Relaxed structures: TaNbO5

Hydrostatic pressure was applied to TaNbO5. The atoms and the lattice relaxed at each pressure.

TaNbO5 (Pm), at 4 GPa, relaxed in LDA (Quantum ESPRESSO) (doubtful):
{"group": "Pm", "cell": {"a": 3.778, "b": 3.792, "c": 6.669, "beta": 105.96}, "sites": [["Nb", "1a", 0.365, 0, 0.2121], ["O", "1a", 0.1859, 0, 0.8702], ["O", "1a", 0.5463, 0, 0.5009], ["O", "1a", 0.8096, 0, 0.1265], ["O", "1b", 0.3114, 0.5, 0.2007], ["O", "1b", 0.6232, 0.5, 0.7941], ["Ta", "1a", 0.6586, 0, 0.7956]]}

TaNbO5 (Pm), at 4 GPa, relaxed in PBE (VASP):
{"group": "Pm", "cell": {"a": 3.84, "b": 3.858, "c": 6.798, "beta": 106.07}, "sites": [["Nb", "1a", 0.3644, 0, 0.2145], ["O", "1a", 0.1846, 0, 0.8688], ["O", "1a", 0.5232, 0, 0.5], ["O", "1a", 0.8113, 0, 0.1293], ["O", "1b", 0.3279, 0.5, 0.2], ["O", "1b", 0.6345, 0.5, 0.7909], ["Ta", "1a", 0.6542, 0, 0.7965]]}

TaNbO5 (Pm), at 8 GPa, relaxed in LDA (Quantum ESPRESSO) (doubtful):
{"group": "Pm", "cell": {"a": 3.687, "b": 3.628, "c": 6.496, "beta": 105.78}, "sites": [["Nb", "1a", 0.3691, 0, 0.225], ["O", "1a", 0.1844, 0, 0.8872], ["O", "1a", 0.7188, 0, 0.4978], ["O", "1a", 0.7912, 0, 0.1092], ["O", "1b", 0.2663, 0.5, 0.2662], ["O", "1b", 0.5179, 0.5, 0.7356], ["Ta", "1a", 0.6522, 0, 0.7789]]}

TaNbO5 (Pm), at 8 GPa, relaxed in PBE (VASP):
{"group": "Pm", "cell": {"a": 3.815, "b": 3.825, "c": 6.759, "beta": 106.26}, "sites": [["Nb", "1a", 0.8445, 0, 0.2152], ["O", "1a", 0.317, 0, 0.1281], ["O", "1a", 0.6895, 0, 0.8716], ["O", "1a", 0.9405, 0, 0.5005], ["O", "1b", 0.1796, 0.5, 0.7848], ["O", "1b", 0.8877, 0.5, 0.204], ["Ta", "1a", 0.1412, 0, 0.7958]]}

TaNbO5 (Pm), at 12 GPa, relaxed in LDA (Quantum ESPRESSO) (doubtful):
{"group": "Pm", "cell": {"a": 3.65, "b": 3.57, "c": 6.43, "beta": 106.0}, "sites": [["Nb", "1a", 0.3714, 0, 0.2284], ["O", "1a", 0.1845, 0, 0.8905], ["O", "1a", 0.749, 0, 0.4984], ["O", "1a", 0.79, 0, 0.1067], ["O", "1b", 0.261, 0.5, 0.2788], ["O", "1b", 0.4954, 0.5, 0.7225], ["Ta", "1a", 0.6486, 0, 0.7747]]}

TaNbO5 (Pm), at 12 GPa, relaxed in PBE (VASP):
{"group": "Pm", "cell": {"a": 3.727, "b": 3.661, "c": 6.597, "beta": 106.35}, "sites": [["Nb", "1a", 0.15, 0, 0.7732], ["O", "1a", 0.2246, 0, 0.5002], ["O", "1a", 0.2923, 0, 0.1109], ["O", "1a", 0.6821, 0, 0.8892], ["O", "1b", 0.0078, 0.5, 0.7353], ["O", "1b", 0.7745, 0.5, 0.2695], ["Ta", "1a", 0.8688, 0, 0.2217]]}
